Computed properties of Al5AsSb4 (I-4m2)

This crystal was modelled from In5AsSb4 (I-4m2; itself made from InSb by substitution) by replacing In by Al.

How was it computed?
Our DFT code relaxed the cell in r2SCAN, with our DFT code's soft PAW datasets, plane waves to 500 eV, Gaussian smearing of 0.1 eV. That geometry also served for the hybrid HSE06 (our DFT code).

Computing times, on virtual CPUs of a shared AMD EPYC server
Method | k-points | One run
r2SCAN (our DFT code) | 6×6×6 | 1.7 min on 1 CPU
TASK (VASP) | 6×6×6 | not given
HSE06 (our DFT code) | 3×3×3 | 92 s on 1 CPU
HISS+SOC (our DFT code) | 3×3×3 | 3.1 min on 4 CPUs
One run is the wall time to compute the 10-atom cell from scratch, at fixed geometry with those k-points, plus any analysis of its bands, orbitals and charges, which differs between methods.

Spin-orbit coupling is left out of the properties listed below, though the crystal holds Sb. For the thermal conductivity, force constants were fitted to randomly displaced supercells, with k-meshes of their own, for the phonons' Boltzmann equation with three-phonon, four-phonon and isotope scattering. The crystal is perfect, ordered and at its 0 K volume, and conduction and scattering by electrons are left out. With r2SCAN or PBEsol, half of about 90 measured crystals came within a fifth and nine in ten within a factor of 2, not counting the softest and most anharmonic, for which no value is given. A random alloy can conduct several times less than an ordered one, and tens of times less if its masses differ widely. A learned potential lacks long-range dipole forces, and is typically 10 to 25% from DFT.

What does the calculation predict?
Method | Band gap (eV) | Formation energy (eV/atom) | Volume per atom (Å³) | Mean lattice thermal conductivity at 300 K (W/(m K))
r2SCAN | 1.28 | −0.320 | 28.07 | 38.4
HSE06 | 1.59 | n/a | n/a | n/a

In r2SCAN the gap is direct; the valence edge is mainly Sb p. Local-orbital PBEsol in the program CP2K disagrees on the formation energy, giving −0.159 eV/atom. PBEsol in our DFT code disagrees on the mean lattice thermal conductivity at 300 K, giving 25.8 W/(m K).

What is known of its stability?
At 0 K, r2SCAN finds no imaginary vibration at the zone centre.

Where are the atoms?
data_Al5AsSb4
_symmetry_space_group_name_H-M 'I-4m2'
_symmetry_Int_Tables_number 119
_cell_length_a 4.302
_cell_length_b 4.302
_cell_length_c 30.336
_cell_angle_alpha 90
_cell_angle_beta 90
_cell_angle_gamma 90
loop_
_atom_site_label
_atom_site_fract_x
_atom_site_fract_y
_atom_site_fract_z
As1 0.5 0 0.25
Al1 0 0 0.3968
Al2 0 0 0
Al3 0 0 0.206
Sb1 0.5 0 0.0516
Sb2 0 0.5 0.1546